Relaxed structures: SnSiO4

In SnSiO4, every Sn atom was replaced by Ti, Zr or Hf. Each began in the structure of SnSiO4, and the atoms and the lattice relaxed within its symmetry.

HfSiO4 (P21/c), relaxed in r2SCAN (VASP):
{"group": "P2_1/c", "cell": {"a": 5.296, "b": 4.544, "c": 5.282, "beta": 110.81}, "sites": [["Hf", "2a", 0, 0, 0], ["O", "4e", 0.1823, 0.1592, 0.3849], ["O", "4e", 0.3715, 0.719, 0.6827], ["Si", "2d", 0.5, 0, 0.5]]}

TiSiO4 (P21/c), held on the lattice of SnSiO4, relaxed in r2SCAN (VASP):
{"group": "P2_1/c", "cell": {"a": 5.268, "b": 4.537, "c": 5.284, "beta": 111.58}, "sites": [["O", "4e", 0.1732, 0.1703, 0.3698], ["O", "4e", 0.3639, 0.705, 0.6695], ["Si", "2d", 0.5, 0, 0.5], ["Ti", "2a", 0, 0, 0]]}

TiSiO4 (P21/c), held on the lattice of SnSiO4, relaxed in PBEsol (VASP):
{"group": "P2_1/c", "cell": {"a": 5.277, "b": 4.55, "c": 5.287, "beta": 111.46}, "sites": [["O", "4e", 0.1723, 0.1707, 0.3684], ["O", "4e", 0.3629, 0.704, 0.6683], ["Si", "2d", 0.5, 0, 0.5], ["Ti", "2a", 0, 0, 0]]}
